Relaxed structures: Na6HgSb

One point defect at a time was put into Na6HgSb: Sb-on-Na antisite (site 2 of 2); O interstitial. The perfect cell has 24 atoms. Its lattice was held, and the atoms relaxed.

Na6HgSb (P-6m2), relaxed in PBEsol (VASP):
{"group": "P-6m2", "cell": {"a": 6.879, "c": 5.452}, "sites": [["Hg", "1c", "1/3", "2/3", 0], ["Na", "3j", 0.3533, 0.1767, 0], ["Na", "3k", 0.1738, 0.3475, 0.5], ["Sb", "1f", "2/3", "1/3", 0.5]]}

A neutral Sb-on-Na antisite (site 2 of 2) in Na6HgSb (P-6m2), 24-atom cell, relaxed in PBEsol (VASP):
24
Lattice="3.4395 5.9574 5.4518 -6.879 0 5.4518 3.4395 -5.9574 5.4518" pbc="T T T"
Na 1.519 0.877 2.726
Hg 3.182 2.351 5.367
Hg 0.595 -3.628 5.452
Na -1.751 -1.27 5.519
Hg -3.252 1.581 5.536
Na 2.674 -0.735 5.64
Na 0.159 1.766 5.771
Sb -3.837 -1.997 7.994
Na 4.959 0.944 7.971
Na 3.325 3.834 8.134
Na 1.544 -4.995 8.221
Sb 0.125 4.043 8.178
Sb 3.231 -2.324 8.362
Na -0.142 -2.135 8.384
Na -2.065 0.72 8.382
Na 1.58 0.801 8.882
Na -1.83 5.212 10.584
Na -2.739 -3.274 10.716
Na -0.593 2.491 10.744
Na 4.904 -0.882 10.836
Sb -0.767 -0.443 10.904
Na 1.861 -1.759 11.063
Na 1.484 0.968 12.926
Na -0.409 -2.149 13.425

A neutral O interstitial in Na6HgSb (P-6m2), 24-atom cell, relaxed in PBEsol (VASP):
{"group": "R3", "cell": {"a": 11.915, "c": 16.355}, "sites": [["Hg", "9b", 0.0051, 0.3528, 0.3306], ["Na", "9b", 0.0051, 0.1835, 0.1671], ["Na", "9b", 0.0054, 0.1584, 0.4906], ["Na", "9b", 0.0098, 0.8279, 0.0006], ["Na", "9b", 0.1543, 0.6732, 0.333], ["Na", "9b", 0.1645, 0.4883, 0.5003], ["Na", "9b", 0.1672, 0.1611, 0.3418], ["O", "3a", 0, 0, 0.4091], ["Sb", "9b", 0.018, 0.6749, 0.8379]]}
